Monoclinic Sn2Ge2CSi7 from first principles

This crystal was built from Sn2Ge3Si7 (Cm; itself made from Si by substitution) by replacing 33.3% of the Ge by C in an ordered pattern.

Method
PBE: plane-wave DFT (VASP), gave the structure
SevenNet-l3i5: machine-learned potential, relaxed for itself

Computing times, on virtual CPUs of a shared server
Method | k-points | One run
PBE (VASP) | 9×9×3 | 2.8 min on 8 CPUs
r2SCAN (VASP) | 9×9×3 | 6.4 min on 8 CPUs
SevenNet-l3i5 | n/a | under 1 s on 1 CPU
One run is the wall time to compute the 12-atom cell from scratch, at fixed geometry with those k-points, plus any analysis of its bands, orbitals and charges, which differs between methods.

The density of states is a broadened average over interpolated bands, and can be 20% or more from the value at the Fermi level itself. The formation energy's elemental references include diamond-cubic C.

Structure
The crystal is monoclinic (Cm). Its primitive cell in POSCAR format:
Sn2Ge2CSi7
1.0
6.4608 -1.9529 -0.0015
6.4608 1.9529 -0.0015
-4.7012 0 10.0677
Si C Ge Sn
7 1 2 2
Direct
0.5057 0.5057 0.4056
0.1298 0.1298 0.7002
0.6684 0.6684 0.6033
0.5007 0.5007 0.8251
0.8346 0.8346 0.0384
0.8488 0.8488 0.5759
0.3403 0.3403 0.4428
0.9954 0.9954 0.7357
0.182 0.182 0.2104
0.6602 0.6602 0.0597
0.0031 0.0031 0.2605
0.3309 0.3309 0.8924

Stability
At 0 K, SevenNet-l3i5 finds it unstable, with imaginary vibration in a supercell of 48 atoms (down to 38i cm⁻¹). In PBE it is unstable against its elements.

Properties
Method | Formation energy (eV/atom) | Volume per atom (Å³) | Bulk modulus (GPa) | Density of states within 0.4 eV of E_F (states/eV per atom)
PBE | 0.260 | 21.17 | n/a | 0.15
SevenNet-l3i5 | 0.238 | 21.03 | 69 | n/a

It has no band gap in PBE, and the states at the Fermi level are mainly Si p and Sn p.